Relaxed structures: Cd4Se3Te

In Cd4Se3Te, one Se atom in 12 (site 3 of 3) was replaced by P, Cl or As. All runs used one cell of 32 atoms, in which the atoms and the lattice relaxed.

P substituting for Se (site 3 of 3) in Cd4Se3Te (Pm), 1 in 12, relaxed in r2SCAN:
32
Lattice="-7.2362 0 7.6519 7.2419 0 7.6573 7.2391 8.6927 0.0027" pbc="T T T"
Cd 0.168 0.006 1.256
Te 4.575 4.379 1.26
Se 0.892 2.2 2.59
Cd 3.529 2.19 2.676
Cd 3.371 6.52 2.698
Se -2.714 2.17 5.114
Cd -0.028 2.186 5.106
Se 4.525 2.176 5.117
Se 4.554 6.52 5.086
Cd 7.231 6.52 5.12
Cd 3.54 0.001 6.293
Se 0.881 4.37 6.344
Cd 3.536 4.371 6.269
Cd 3.536 8.668 6.269
Se 0.883 0.015 6.363
Se 8.122 4.332 6.365
Te -2.666 0.021 8.885
Cd 0.171 4.34 8.911
Te 4.573 4.325 8.887
Te 11.817 8.66 8.918
Cd 7.431 4.486 8.975
Cd 7.431 8.553 8.975
Se 0.895 2.147 10.244
Cd 3.532 2.156 10.331
Se 0.925 6.52 10.258
Cd 3.57 6.52 10.328
P 8.139 6.52 10.264
Cd 7.231 6.52 12.602
Cd -0.025 2.16 12.761
Se 4.527 6.52 12.78
Cd 3.542 4.346 13.947
Se 8.123 8.669 14.002

P substituting for Se (site 3 of 3) in Cd4Se3Te (Pm), 1 in 12, relaxed in PBEsol:
32
Lattice="-7.1696 0 7.5784 7.1765 0 7.5849 7.1731 8.6108 0.0032" pbc="T T T"
Cd 0.164 0.007 1.246
Te 4.534 4.341 1.248
Se 0.883 2.181 2.563
Cd 3.499 2.17 2.648
Cd 3.344 6.458 2.67
Se 4.514 6.458 5.036
Se -2.687 2.149 5.066
Cd -0.026 2.167 5.056
Se 4.486 2.157 5.07
Cd 7.167 6.458 5.073
Cd 3.507 0.001 6.235
Cd 3.503 4.33 6.212
Cd 3.503 8.586 6.212
Se 0.874 0.015 6.305
Se 0.871 4.332 6.284
Se 8.047 4.29 6.308
Te -2.637 0.021 8.798
Cd 0.167 4.299 8.828
Te 4.536 4.284 8.801
Te 11.711 8.575 8.833
Cd 7.361 4.443 8.888
Cd 7.361 8.473 8.888
Se 0.887 2.125 10.145
Cd 3.503 2.136 10.23
Se 0.917 6.458 10.161
Cd 3.541 6.458 10.227
P 8.065 6.458 10.166
Cd 7.165 6.458 12.485
Cd -0.023 2.139 12.637
Se 4.489 6.458 12.659
Cd 3.51 4.304 13.816
Se 8.047 8.585 13.869

Cl substituting for Se (site 3 of 3) in Cd4Se3Te (Pm), 1 in 12, relaxed in r2SCAN:
32
Lattice="-7.2238 0 7.682 7.2199 0 7.6783 7.2218 8.8846 -0.0019" pbc="T T T"
Te 4.504 4.417 1.247
Cd 0.143 0.001 1.27
Se 0.91 2.208 2.612
Cd 3.569 2.194 2.683
Cd 3.694 6.663 2.655
Cd -0.037 2.203 5.128
Cd 7.143 6.663 5.102
Se -2.717 2.221 5.154
Se 4.505 2.221 5.152
Se 4.45 6.663 5.158
Cd -3.677 0.021 6.313
Cd 3.545 4.422 6.311
Se 8.1 4.47 6.336
Se 8.1 8.857 6.336
Cd 10.766 8.879 6.263
Se 0.877 4.42 6.355
Te 4.502 0.025 8.927
Cd 0.14 0.137 8.878
Cd 7.362 4.305 8.876
Cd 0.141 4.441 8.95
Te 4.55 4.469 8.956
Te 4.55 8.858 8.956
Se 0.908 2.235 10.292
Se 0.862 6.663 10.268
Cl 8.142 6.663 10.275
Cd 3.567 2.248 10.364
Cd 3.508 6.663 10.357
Cd -0.039 2.239 12.808
Se 4.512 6.663 12.805
Cd 7.168 6.663 12.966
Cd 3.543 4.448 13.945
Se 0.875 0.023 14.035

Cl substituting for Se (site 3 of 3) in Cd4Se3Te (Pm), 1 in 12, relaxed in PBEsol:
32
Lattice="-7.1574 0 7.6107 7.1529 0 7.6064 7.1551 8.7999 -0.0022" pbc="T T T"
Te 4.462 4.373 1.233
Cd 0.138 0.001 1.258
Se 0.902 2.185 2.588
Cd 3.652 6.6 2.627
Cd 3.538 2.171 2.656
Se -2.691 2.2 5.107
Cd -0.035 2.18 5.081
Se 4.464 2.2 5.105
Se 4.407 6.6 5.111
Cd 7.074 6.6 5.052
Cd 10.667 8.794 6.205
Cd -3.643 0.021 6.256
Se 0.868 4.375 6.297
Cd 3.512 4.379 6.254
Se 8.024 4.429 6.277
Se 8.024 8.77 6.277
Te 4.46 0.027 8.842
Cd 0.14 0.13 8.8
Cd 7.295 4.27 8.798
Cd 0.135 4.399 8.866
Te 4.508 4.428 8.871
Te 4.508 8.772 8.871
Se 0.9 2.215 10.197
Se 0.852 6.6 10.171
Cl 8.067 6.6 10.178
Cd 3.536 2.229 10.265
Cd 3.475 6.6 10.26
Cd -0.038 2.22 12.69
Se 4.471 6.6 12.686
Cd 7.106 6.6 12.839
Cd 3.51 4.406 13.816
Se 0.866 0.025 13.905

As substituting for Se (site 3 of 3) in Cd4Se3Te (Pm), 1 in 12, relaxed in r2SCAN:
32
Lattice="-7.2408 0 7.6741 7.246 0 7.6791 7.2434 8.7181 0.0025" pbc="T T T"
Cd 0.177 0.008 1.272
Te 4.588 4.379 1.259
Se 0.896 2.209 2.598
Cd 3.537 2.204 2.686
Cd 3.451 6.539 2.705
Se -2.72 2.175 5.13
Cd -0.036 2.206 5.11
Se 4.524 2.184 5.132
Se 4.57 6.539 5.12
Cd 7.245 6.539 5.132
Cd 3.543 0.009 6.317
Cd 3.54 4.384 6.286
Cd 3.54 8.693 6.286
Se 0.884 0.026 6.354
Se 8.127 4.333 6.356
Se 0.882 4.372 6.377
Te -2.689 0.024 8.913
Te 4.554 4.335 8.915
Cd 0.18 4.351 8.948
Cd 7.406 4.446 8.946
Cd 7.406 8.631 8.946
Te 11.834 8.698 8.938
Se 0.898 2.15 10.275
Se 0.929 6.539 10.288
As 8.14 6.539 10.298
Cd 3.539 2.155 10.363
Cd 3.581 6.539 10.362
Cd 7.206 6.539 12.714
Cd -0.033 2.153 12.787
Se 4.505 6.539 12.829
Cd 3.546 4.35 13.993
Se 8.128 8.705 14.056

As substituting for Se (site 3 of 3) in Cd4Se3Te (Pm), 1 in 12, relaxed in PBEsol:
32
Lattice="-7.1774 0 7.6007 7.1813 0 7.6045 7.1793 8.6396 0.0019" pbc="T T T"
Te 4.549 4.341 1.245
Cd 0.174 0.008 1.26
Se 0.887 2.189 2.572
Cd 3.506 2.185 2.657
Cd 3.427 6.48 2.676
Se -2.695 2.154 5.082
Cd -0.035 2.186 5.06
Se 4.484 2.165 5.084
Se 4.53 6.48 5.07
Cd 7.182 6.48 5.083
Cd 3.507 4.345 6.227
Cd 3.507 8.615 6.227
Se 0.874 0.027 6.295
Cd 3.509 0.01 6.257
Se 0.872 4.335 6.315
Se 8.053 4.293 6.297
Te -2.663 0.024 8.826
Te 4.516 4.296 8.828
Te 11.731 8.618 8.85
Cd 0.176 4.312 8.863
Cd 7.337 4.403 8.86
Cd 7.337 8.557 8.86
Se 0.889 2.131 10.174
Se 0.921 6.48 10.189
As 8.067 6.48 10.198
Cd 3.508 2.135 10.26
Cd 3.551 6.48 10.259
Cd 7.138 6.48 12.596
Cd -0.033 2.134 12.663
Se 4.465 6.48 12.707
Cd 3.511 4.31 13.859
Se 8.053 8.624 13.92
